Sr2MgS3 (P-3m1)

The starting structure is a calculated one from the Open Quantum Materials Database.

How was it computed?
HSE06: hybrid DFT (our DFT code), gave the structure
r2SCAN: meta-GGA DFT (our DFT code), relaxed for itself
r2SCAN0+SOC: hybrid DFT (our DFT code), relaxed for itself
RPA@r2SCAN: random-phase approximation (VASP), at the HSE06 geometry

Computing times, on virtual CPUs of a shared AMD EPYC server
Method | k-points | One run
HSE06 (our DFT code) | 7×7×3 | 32 s on 2 CPUs
r2SCAN (our DFT code) | 7×7×3 | 16 s on 1 CPU
SCAN (GPAW) | 7×7×3 | not given
mBEEF (VASP) | 7×7×3 | not given
r2SCAN0+SOC (our DFT code) | 4×4×2 | 2.8 min on 2 CPUs
RPA@r2SCAN (VASP) | n/a | not given
HSE06+BSE (VASP) | 7×7×3 | not given
One run is the wall time to compute the 6-atom cell from scratch, at fixed geometry with those k-points, plus any analysis of its bands, orbitals and charges, which differs between methods. Semilocal runs correct the energies, forces and stresses of r2SCAN0+SOC (our DFT code) for a coarse k-mesh, and a single run's time leaves them out. The time of a method with +BSE in its name includes its semilocal bands and screening, but not the run whose gap it borrows. The RPA's time for a cell covers about twenty starts of its program, on the primitive cell and several k-meshes, which count as one run.

The formation energy's elemental references include the S8 molecule. The RPA's numerical error is about 5 meV per atom in a crystal with a clear gap and 15 in one without, or at times three times that, so it doesn't resolve smaller differences. r2SCAN0 is a global hybrid on r2SCAN. r2SCAN0 typically makes a semiconductor's gap 0.7 eV too wide.

What does the calculation predict?
Property | Method and value
Band gap (eV) | HSE06 gives 3.45, r2SCAN gives 2.93, r2SCAN0+SOC gives 4.39
Formation energy (eV/atom) | HSE06 gives −2.017, r2SCAN gives −2.153, RPA@r2SCAN gives −2.240
Volume per atom (Å³) | HSE06 gives 23.89, r2SCAN gives 24.02, r2SCAN0+SOC gives 23.85
Harmonic-mean electron mass (m_e) | r2SCAN gives 0.438
Harmonic-mean hole mass (m_e) | r2SCAN gives 0.56
Highest TO phonon at Γ (cm⁻¹) | HSE06 gives 317, r2SCAN gives 316

In HSE06 the gap is indirect. Excitons were added by the Bethe-Salpeter equation (HSE06+BSE, in VASP), on r2SCAN bands moved rigidly to the gap of HSE06. The equation's k-mesh and limited bands can put its refractive index 5% off, or 10% near the absorption edge. HSE06's gap is often 1 to 3 eV too narrow in a wide-gap crystal, and about 1 eV in a thin film, which puts the excitons too low by as much, and an index up to 15% too high. In HSE06+BSE, the mean refractive index at 589 nm is 2.44.

What is known of its stability?
At 0 K, HSE06 finds no imaginary vibration at the zone centre.

Where are the atoms?
The crystal is trigonal (P-3m1). Its primitive cell in extended XYZ format, in Å:
6
Lattice="4.0717 0 0 -2.0359 3.5262 0 0 0 9.9853" pbc="T T T"
Mg 0 0 0
S 0 0 4.993
S 0 2.351 8.601
S 2.036 1.175 1.384
Sr 0 2.351 3.191
Sr 2.036 1.175 6.794

Sr has 6 S at 2.96 Å; Mg has 6 S at 2.73 Å.